Monoclinic NiAgGe2 from first principles

NiAgGe2 was built from NiCuSn2 (P21/m) by replacing Cu by Ag, then replacing Sn by Ge.

How was it computed?
The geometry is from PBEsol (420 eV cutoff) under symmetry constraints. Values from the hybrid HSE06 follow a separate relaxation.

Computing times, on virtual CPUs of a shared Intel Xeon server
Method | k-points | One run
PBEsol | 8×10×6 | 2.9 min on 1 CPU
HSE06 | 7×8×5 | 1.9 min on 6 CPUs
One run is the wall time to compute the 8-atom cell from scratch, at fixed geometry with those k-points, plus any analysis of its bands, orbitals and charges, which differs between methods.

The cell's proportions changed by 68% as it relaxed. PBEsol: This metal's shear constants change too much with the k-mesh or smearing to give. The properties listed below are for a state with no moment on Ni. HSE06 tends to make a metal's bands too wide and its moments too large, so a GGA is often nearer to measurement. The density of states is a broadened average over interpolated bands, and can be 20% or more from the value at the Fermi level itself.

What does the calculation predict?
Property | Method and value
Formation energy (eV/atom) | PBEsol gives −0.040, HSE06 gives 0.030
Volume per atom (Å³) | PBEsol gives 15.44, HSE06 gives 15.94
Bulk modulus (GPa) | PBEsol gives 106
Density of states at E_F (states/eV per atom) | PBEsol gives 0.37, HSE06 gives 0.25
Highest phonon at Γ (cm⁻¹) | PBEsol gives 239

It has no band gap in PBEsol, and the states at the Fermi level are mainly Ge p and Ni d. It has none in HSE06 either. r2SCAN in a DFT program has no result, as it relaxes the parent to another structure. The machine-learned potential MACE-MPA-0 has no result, as it relaxes the parent to another structure.

What is known of its stability?
At 0 K, PBEsol finds no imaginary vibration at the zone centre.

Where are the atoms?
data_NiAgGe2
_symmetry_space_group_name_H-M 'P21/m'
_symmetry_Int_Tables_number 11
_cell_length_a 6.151
_cell_length_b 2.949
_cell_length_c 6.925
_cell_angle_alpha 90
_cell_angle_beta 100.4
_cell_angle_gamma 90
loop_
_atom_site_label
_atom_site_fract_x
_atom_site_fract_y
_atom_site_fract_z
Ni1 0.1015 0.75 0.266
Ag1 0.4563 0.25 0.2165
Ge1 0.2114 0.25 0.5443
Ge2 0.8374 0.25 0.0766